Relaxed structures: LiPd2Sn

In LiPd2Sn, every Pd atom was replaced by Ag, Ir or Pt. Each began in the structure of LiPd2Sn, and the atoms and the lattice relaxed within its symmetry.

LiPd2Sn (Fm-3m), relaxed in optB88-vdW (VASP):
{"group": "Fm-3m", "cell": {"a": 6.344}, "sites": [["Li", "4b", 0, 0, 0.5], ["Pd", "8c", 0.25, 0.25, 0.25], ["Sn", "4a", 0, 0, 0]]}

LiPd2Sn (Fm-3m), relaxed in LDA (SIESTA):
{"group": "Fm-3m", "cell": {"a": 6.211}, "sites": [["Li", "4b", 0, 0, 0.5], ["Pd", "8c", 0.25, 0.25, 0.25], ["Sn", "4a", 0, 0, 0]]}

LiAg2Sn (Fm-3m), relaxed in r2SCAN (VASP):
{"group": "Fm-3m", "cell": {"a": 6.615}, "sites": [["Ag", "8c", 0.25, 0.25, 0.25], ["Li", "4b", 0, 0, 0.5], ["Sn", "4a", 0, 0, 0]]}

LiAg2Sn (Fm-3m), relaxed in optB88-vdW (VASP):
{"group": "Fm-3m", "cell": {"a": 6.674}, "sites": [["Ag", "8c", 0.25, 0.25, 0.25], ["Li", "4b", 0, 0, 0.5], ["Sn", "4a", 0, 0, 0]]}

LiAg2Sn (Fm-3m), relaxed in r2SCAN+rVV10 (VASP):
{"group": "Fm-3m", "cell": {"a": 6.581}, "sites": [["Ag", "8c", 0.25, 0.25, 0.25], ["Li", "4b", 0, 0, 0.5], ["Sn", "4a", 0, 0, 0]]}

LiIr2Sn (Fm-3m), relaxed in r2SCAN (VASP):
{"group": "Fm-3m", "cell": {"a": 6.171}, "sites": [["Ir", "8c", 0.25, 0.25, 0.25], ["Li", "4b", 0, 0, 0.5], ["Sn", "4a", 0, 0, 0]]}

LiIr2Sn (Fm-3m), relaxed in PBEsol (Quantum ESPRESSO):
{"group": "Fm-3m", "cell": {"a": 6.137}, "sites": [["Ir", "8c", 0.25, 0.25, 0.25], ["Li", "4b", 0, 0, 0.5], ["Sn", "4a", 0, 0, 0]]}

LiIr2Sn (Fm-3m), relaxed in optB88-vdW (VASP):
{"group": "Fm-3m", "cell": {"a": 6.224}, "sites": [["Ir", "8c", 0.25, 0.25, 0.25], ["Li", "4b", 0, 0, 0.5], ["Sn", "4a", 0, 0, 0]]}

LiIr2Sn (Fm-3m), relaxed in r2SCAN+rVV10 (VASP):
{"group": "Fm-3m", "cell": {"a": 6.152}, "sites": [["Ir", "8c", 0.25, 0.25, 0.25], ["Li", "4b", 0, 0, 0.5], ["Sn", "4a", 0, 0, 0]]}

LiIr2Sn (Fm-3m), relaxed in LDA (SIESTA):
{"group": "Fm-3m", "cell": {"a": 6.128}, "sites": [["Ir", "8c", 0.25, 0.25, 0.25], ["Li", "4b", 0, 0, 0.5], ["Sn", "4a", 0, 0, 0]]}

LiPt2Sn (Fm-3m), unstable to distortion according to a learned potential, relaxed in r2SCAN (VASP):
{"group": "Fm-3m", "cell": {"a": 6.301}, "sites": [["Li", "4b", 0, 0, 0.5], ["Pt", "8c", 0.25, 0.25, 0.25], ["Sn", "4a", 0, 0, 0]]}

LiPt2Sn (Fm-3m), unstable to distortion according to a learned potential, relaxed in PBEsol (Quantum ESPRESSO):
{"group": "Fm-3m", "cell": {"a": 6.263}, "sites": [["Li", "4b", 0, 0, 0.5], ["Pt", "8c", 0.25, 0.25, 0.25], ["Sn", "4a", 0, 0, 0]]}

LiPt2Sn (Fm-3m), unstable to distortion according to a learned potential, relaxed in optB88-vdW (VASP):
{"group": "Fm-3m", "cell": {"a": 6.362}, "sites": [["Li", "4b", 0, 0, 0.5], ["Pt", "8c", 0.25, 0.25, 0.25], ["Sn", "4a", 0, 0, 0]]}

LiPt2Sn (Fm-3m), unstable to distortion according to a learned potential, relaxed in r2SCAN+rVV10 (VASP):
{"group": "Fm-3m", "cell": {"a": 6.278}, "sites": [["Li", "4b", 0, 0, 0.5], ["Pt", "8c", 0.25, 0.25, 0.25], ["Sn", "4a", 0, 0, 0]]}

LiPt2Sn (Fm-3m), unstable to distortion according to a learned potential, relaxed in LDA (SIESTA):
{"group": "Fm-3m", "cell": {"a": 6.248}, "sites": [["Li", "4b", 0, 0, 0.5], ["Pt", "8c", 0.25, 0.25, 0.25], ["Sn", "4a", 0, 0, 0]]}

LiAg2Sn (Fm-3m), held on the lattice of LiPd2Sn, relaxed in r2SCAN (VASP):
{"group": "Fm-3m", "cell": {"a": 6.297}, "sites": [["Ag", "8c", 0.25, 0.25, 0.25], ["Li", "4b", 0, 0, 0.5], ["Sn", "4a", 0, 0, 0]]}

LiAg2Sn (Fm-3m), held on the lattice of LiPd2Sn, relaxed in optB88-vdW (VASP):
{"group": "Fm-3m", "cell": {"a": 6.344}, "sites": [["Ag", "8c", 0.25, 0.25, 0.25], ["Li", "4b", 0, 0, 0.5], ["Sn", "4a", 0, 0, 0]]}

LiAg2Sn (Fm-3m), held on the lattice of LiPd2Sn, relaxed in r2SCAN+rVV10 (VASP):
{"group": "Fm-3m", "cell": {"a": 6.27}, "sites": [["Ag", "8c", 0.25, 0.25, 0.25], ["Li", "4b", 0, 0, 0.5], ["Sn", "4a", 0, 0, 0]]}

LiAg2Sn (Fm-3m), held on the lattice of LiPd2Sn, relaxed in LDA (SIESTA):
{"group": "Fm-3m", "cell": {"a": 6.211}, "sites": [["Ag", "8c", 0.25, 0.25, 0.25], ["Li", "4b", 0, 0, 0.5], ["Sn", "4a", 0, 0, 0]]}
